Relaxed structures: HfMoN2

In HfMoN2, every Hf atom was replaced by Ti, Zr or Nb. Each began in the structure of HfMoN2, and the atoms and the lattice relaxed within its symmetry.

TiMoN2 (P3m1), relaxed in PBEsol (Quantum ESPRESSO):
{"group": "P3m1", "cell": {"a": 2.842, "c": 16.486}, "sites": [["Mo", "1a", 0, 0, 0.1632], ["Mo", "1a", 0, 0, 0.3343], ["Mo", "1a", 0, 0, 0.6687], ["N", "1b", "1/3", "2/3", 0.2487], ["N", "1b", "1/3", "2/3", 0.5827], ["N", "1b", "1/3", "2/3", 0.9159], ["N", "1c", "2/3", "1/3", 0.0773], ["N", "1c", "2/3", "1/3", 0.4205], ["N", "1c", "2/3", "1/3", 0.755], ["Ti", "1a", 0, 0, 0.5013], ["Ti", "1a", 0, 0, 0.8353], ["Ti", "1a", 0, 0, 0.9971]]}

NbMoN2 (P3m1), unstable to distortion according to a learned potential, relaxed in PBEsol (Quantum ESPRESSO) (doubtful):
{"group": "P3m1", "cell": {"a": 2.867, "c": 17.141}, "sites": [["Mo", "1a", 0, 0, 0.1691], ["Mo", "1a", 0, 0, 0.3322], ["Mo", "1a", 0, 0, 0.6654], ["N", "1b", "1/3", "2/3", 0.2507], ["N", "1b", "1/3", "2/3", 0.5837], ["N", "1b", "1/3", "2/3", 0.9174], ["N", "1c", "2/3", "1/3", 0.0878], ["N", "1c", "2/3", "1/3", 0.4136], ["N", "1c", "2/3", "1/3", 0.7469], ["Nb", "1a", 0, 0, 0.0023], ["Nb", "1a", 0, 0, 0.4988], ["Nb", "1a", 0, 0, 0.8322]]}

NbMoN2 (P3m1), held on the lattice of HfMoN2, relaxed in PBEsol (Quantum ESPRESSO):
{"group": "P3m1", "cell": {"a": 2.939, "c": 17.17}, "sites": [["Mo", "1a", 0, 0, 0.1694], ["Mo", "1a", 0, 0, 0.332], ["Mo", "1a", 0, 0, 0.6653], ["N", "1b", "1/3", "2/3", 0.2507], ["N", "1b", "1/3", "2/3", 0.5835], ["N", "1b", "1/3", "2/3", 0.9174], ["N", "1c", "2/3", "1/3", 0.0878], ["N", "1c", "2/3", "1/3", 0.4136], ["N", "1c", "2/3", "1/3", 0.747], ["Nb", "1a", 0, 0, 0.0026], ["Nb", "1a", 0, 0, 0.4987], ["Nb", "1a", 0, 0, 0.832]]}
